Relaxed structures: VH2

In VH2, one V atom in 16 was replaced by Mo, Sn or W. All runs used one cell of 48 atoms, in which the atoms and the lattice relaxed.

Mo substituting for V in VH2 (Fm-3m), 1 in 16, relaxed in r2SCAN:
{"group": "Im-3m", "cell": {"a": 8.405}, "sites": [["H", "16f", 0.1285, 0.1285, 0.1285], ["H", "48k", 0.1247, 0.1247, 0.3749], ["Mo", "2a", 0, 0, 0], ["V", "6b", 0, 0, 0.5], ["V", "24h", 0, 0.2507, 0.2507]]}

Mo substituting for V in VH2 (Fm-3m), 1 in 16, relaxed in PBEsol:
{"group": "Im-3m", "cell": {"a": 8.358}, "sites": [["H", "16f", 0.1289, 0.1289, 0.1289], ["H", "48k", 0.1247, 0.1247, 0.3749], ["Mo", "2a", 0, 0, 0], ["V", "6b", 0, 0, 0.5], ["V", "24h", 0, 0.2507, 0.2507]]}

Sn substituting for V in VH2 (Fm-3m), 1 in 16, spin-polarized, relaxed in r2SCAN (doubtful):
{"group": "Im-3m", "cell": {"a": 8.695}, "sites": [["H", "16f", 0.163, 0.163, 0.163], ["H", "48k", 0.1238, 0.1238, 0.376], ["Sn", "2a", 0, 0, 0], ["V", "6b", 0, 0, 0.5], ["V", "24h", 0, 0.2518, 0.2518]]}

Sn substituting for V in VH2 (Fm-3m), 1 in 16, spin-polarized, relaxed in PBEsol:
{"group": "Im-3m", "cell": {"a": 8.444}, "sites": [["H", "16f", 0.1566, 0.1566, 0.1566], ["H", "48k", 0.1227, 0.1227, 0.3755], ["Sn", "2a", 0, 0, 0], ["V", "6b", 0, 0, 0.5], ["V", "24h", 0, 0.255, 0.255]]}

W substituting for V in VH2 (Fm-3m), 1 in 16, relaxed in r2SCAN:
{"group": "Im-3m", "cell": {"a": 8.405}, "sites": [["H", "16f", 0.128, 0.128, 0.128], ["H", "48k", 0.1248, 0.1248, 0.375], ["V", "6b", 0, 0, 0.5], ["V", "24h", 0, 0.2507, 0.2507], ["W", "2a", 0, 0, 0]]}

W substituting for V in VH2 (Fm-3m), 1 in 16, relaxed in PBEsol:
{"group": "Im-3m", "cell": {"a": 8.358}, "sites": [["H", "16f", 0.1287, 0.1287, 0.1287], ["H", "48k", 0.1248, 0.1248, 0.375], ["V", "6b", 0, 0, 0.5], ["V", "24h", 0, 0.2507, 0.2507], ["W", "2a", 0, 0, 0]]}
